Relaxed structures: SnSi2As4

One point defect at a time was put into SnSi2As4: As vacancy; As-on-Sn antisite; Si interstitial. The perfect cell has 28 atoms. Its lattice was held, and the atoms relaxed.

SnSi2As4 (P-42m), relaxed in r2SCAN:
{"group": "P-42m", "cell": {"a": 5.405, "c": 5.718}, "sites": [["As", "4n", 0.289, 0.289, 0.752], ["Si", "2f", 0, 0.5, 0.5], ["Sn", "1a", 0, 0, 0]]}

SnSi2As4 (P-42m), relaxed in PBEsol:
{"group": "P-42m", "cell": {"a": 5.361, "c": 5.659}, "sites": [["As", "4n", 0.2946, 0.2946, 0.7568], ["Si", "2f", 0, 0.5, 0.5], ["Sn", "1a", 0, 0, 0]]}

SnSi2As4 (P-42m), relaxed in r2SCAN+D3(BJ)-ATM:
{"group": "P-42m", "cell": {"a": 5.381, "c": 5.679}, "sites": [["As", "4n", 0.2897, 0.2897, 0.7533], ["Si", "2f", 0, 0.5, 0.5], ["Sn", "1a", 0, 0, 0]]}

A neutral As vacancy in SnSi2As4 (P-42m), 28-atom cell, relaxed in r2SCAN:
27
Lattice="5.4053 5.4053 5.7178 -5.4053 5.4053 -5.7178 -5.4053 -5.4053 5.7178" pbc="T T T"
As -1.665 6.897 -1.597
As -3.758 3.731 -1.471
As -7.001 1.515 -1.392
As -1.549 1.51 -1.35
Sn -0.092 5.42 -0.064
Sn 0.627 0.627 1.011
As -1.722 3.912 1.34
As -1.261 -1.261 1.433
As -3.88 1.506 1.396
Si -8.116 -0.176 2.661
Si -0.176 2.694 2.661
Si -5.42 2.704 2.843
Si -2.759 -0.028 2.872
Si -2.769 5.377 2.895
Si -0.028 8.052 2.872
As 1.492 3.74 4.121
As -1.674 1.647 4.247
As -3.89 -1.596 4.325
As -3.896 3.857 4.368
Sn 0.014 0.014 5.646
Sn 0.015 5.313 5.654
As -1.561 -1.561 7.101
As -3.9 1.526 7.114
As -1.494 3.683 7.058
As 1.547 1.547 7.179
Si -2.702 -0.015 8.56
Si -0.028 2.636 8.612

A neutral As vacancy in SnSi2As4 (P-42m), 28-atom cell, relaxed in PBEsol:
27
Lattice="5.3615 5.3615 5.6587 -5.3615 5.3615 -5.6587 -5.3615 -5.3615 5.6587" pbc="T T T"
As -1.691 6.866 -1.572
As -3.678 3.656 -1.426
As -6.975 1.541 -1.347
As -1.572 1.528 -1.289
Sn -0.095 5.377 -0.071
Sn 0.624 0.624 0.957
As -1.738 3.855 1.303
As -1.259 -1.259 1.388
As -3.823 1.518 1.359
Si -8.073 -0.175 2.626
Si -0.175 2.65 2.626
Si -2.73 -0.023 2.846
Si -5.373 2.685 2.816
Si -0.023 7.993 2.846
Si -2.747 5.335 2.876
As 1.505 3.67 4.086
As -1.706 1.683 4.232
As -3.821 -1.614 4.312
As -3.834 3.79 4.369
Sn 0.024 0.024 5.559
Sn 0.016 5.266 5.588
As -1.557 -1.557 7.002
As -3.843 1.538 7.017
As -1.507 3.623 6.961
As 1.56 1.56 7.088
Si -2.676 -0.012 8.474
Si -0.027 2.615 8.534

A neutral As vacancy in SnSi2As4 (P-42m), 28-atom cell, relaxed in r2SCAN+D3(BJ)-ATM:
27
Lattice="5.3815 5.3815 5.6788 -5.3815 5.3815 -5.6788 -5.3815 -5.3815 5.6788" pbc="T T T"
As -1.674 6.873 -1.585
As -3.753 3.733 -1.462
As -6.974 1.52 -1.365
As -1.511 1.488 -1.316
Sn -0.094 5.402 -0.064
Sn 0.594 0.594 0.944
As -1.721 3.9 1.33
As -1.279 -1.279 1.4
As -3.863 1.503 1.395
Si -8.092 -0.168 2.621
Si -0.168 2.671 2.621
Si -5.403 2.705 2.835
Si -2.743 -0.035 2.853
Si -2.758 5.365 2.885
Si -0.035 8.02 2.853
As 1.492 3.707 4.094
As -1.648 1.628 4.217
As -3.862 -1.593 4.314
As -3.893 3.871 4.363
Sn 0.02 0.02 5.612
Sn 0.021 5.288 5.615
As -1.556 -1.556 7.042
As -1.481 3.661 7.008
As -3.878 1.518 7.074
As 1.553 1.553 7.12
Si -2.677 -0.021 8.514
Si -0.017 2.624 8.564

A neutral As-on-Sn antisite in SnSi2As4 (P-42m), 28-atom cell, relaxed in r2SCAN:
{"group": "I-42m", "cell": {"a": 10.811, "c": 11.436}, "sites": [["As", "2a", 0, 0, 0], ["As", "8i", 0.143, 0.143, 0.8838], ["As", "8i", 0.1448, 0.1448, 0.3718], ["As", "16j", 0.1435, 0.3527, 0.6248], ["Si", "16j", 0.0005, 0.25, 0.2462], ["Sn", "2b", 0, 0, 0.5], ["Sn", "4c", 0, 0.5, 0]]}

A neutral As-on-Sn antisite in SnSi2As4 (P-42m), 28-atom cell, relaxed in PBEsol:
{"group": "I-42m", "cell": {"a": 10.723, "c": 11.317}, "sites": [["As", "2a", 0, 0, 0], ["As", "8i", 0.1449, 0.1449, 0.8868], ["As", "8i", 0.1477, 0.1477, 0.3741], ["As", "16j", 0.1462, 0.3495, 0.6226], ["Si", "16j", 0.0006, 0.2499, 0.2459], ["Sn", "2b", 0, 0, 0.5], ["Sn", "4c", 0, 0.5, 0]]}

A neutral As-on-Sn antisite in SnSi2As4 (P-42m), 28-atom cell, relaxed in r2SCAN+D3(BJ)-ATM:
{"group": "I-42m", "cell": {"a": 10.763, "c": 11.358}, "sites": [["As", "2a", 0, 0, 0], ["As", "8i", 0.1431, 0.1431, 0.8845], ["As", "8i", 0.1454, 0.1454, 0.3726], ["As", "16j", 0.1438, 0.3522, 0.6243], ["Si", "16j", 0.0006, 0.2499, 0.2461], ["Sn", "2b", 0, 0, 0.5], ["Sn", "4c", 0, 0.5, 0]]}

A neutral Si interstitial in SnSi2As4 (P-42m), 28-atom cell, relaxed in r2SCAN:
29
Lattice="5.4053 5.4053 5.7178 -5.4053 5.4053 -5.7178 -5.4053 -5.4053 5.7178" pbc="T T T"
Si -2.597 5.326 -2.619
As -1.519 1.725 -1.395
As -3.892 3.737 -1.371
As -1.475 6.986 -1.286
Sn -5.615 0.31 0.121
As -7.727 2.344 0.709
As -1.502 3.791 1.352
As -3.799 1.677 1.461
As 1.309 1.376 1.927
Si 0.142 8.193 2.608
Si -2.693 5.417 2.657
Si -2.656 0.047 2.773
Si 2.631 5.533 2.996
Si -5.241 2.734 3.055
Si -0.116 2.901 3.084
As -1.445 7.016 3.842
As -3.772 -1.571 4.159
As -1.646 1.551 4.345
As -3.609 3.98 4.366
As 1.442 4.049 4.475
Sn -5.335 -5.293 5.638
Sn -0.098 -0.076 5.702
Sn -5.271 -0.047 5.722
As -3.662 1.579 7.028
As 1.511 1.557 6.99
As 3.912 3.937 7.003
As -1.597 3.909 7.171
Si -1.342 -1.332 7.591
Si 0.017 2.727 8.49

A neutral Si interstitial in SnSi2As4 (P-42m), 28-atom cell, relaxed in PBEsol:
29
Lattice="5.3615 5.3615 5.6587 -5.3615 5.3615 -5.6587 -5.3615 -5.3615 5.6587" pbc="T T T"
Si -2.563 5.292 -2.599
As -1.546 1.77 -1.342
As -3.826 3.676 -1.335
As -1.491 6.968 -1.253
Sn -5.533 0.272 0.094
As -7.648 2.307 0.73
As -1.529 3.734 1.301
As -3.737 1.688 1.413
As 1.247 1.352 1.915
Si -2.682 5.365 2.624
Si 0.155 8.139 2.566
Si -2.64 0.034 2.742
Si -5.189 2.708 3.027
Si 2.596 5.522 2.98
Si -0.149 2.899 3.061
As -1.446 6.979 3.819
As -3.696 -1.607 4.16
As -1.689 1.566 4.328
As -3.534 3.912 4.352
As 1.484 3.962 4.444
Sn -0.093 -0.065 5.627
Sn -5.228 -0.048 5.657
As -3.596 1.599 6.917
As 1.526 1.582 6.893
As 3.836 3.86 6.9
As -1.611 3.85 7.063
Si -1.32 -1.282 7.53
Si 0.017 2.711 8.408
Sn 0.051 0.098 11.212

A neutral Si interstitial in SnSi2As4 (P-42m), 28-atom cell, relaxed in r2SCAN+D3(BJ)-ATM:
29
Lattice="5.3815 5.3815 5.6788 -5.3815 5.3815 -5.6788 -5.3815 -5.3815 5.6788" pbc="T T T"
Si -2.584 5.301 -2.597
As -1.515 1.728 -1.377
As -3.873 3.713 -1.355
As -1.471 6.959 -1.268
Sn -5.588 0.306 0.119
As -7.694 2.331 0.708
As -1.499 3.77 1.335
As -3.779 1.674 1.442
As 1.295 1.367 1.92
Si -2.683 5.393 2.635
Si 0.144 8.16 2.583
Si -2.646 0.045 2.75
Si -5.214 2.722 3.039
Si 2.616 5.514 2.982
Si -0.12 2.892 3.067
As -1.437 6.986 3.813
As -3.749 -1.57 4.134
As -1.648 1.547 4.321
As -3.584 3.962 4.345
As 1.442 4.025 4.454
Sn -5.313 -5.268 5.595
Sn -0.102 -0.078 5.66
Sn -5.245 -0.05 5.684
As 1.507 1.554 6.93
As 3.887 3.914 6.944
As -3.638 1.575 6.971
As -1.594 3.889 7.115
Si -1.336 -1.322 7.546
Si 0.018 2.716 8.429
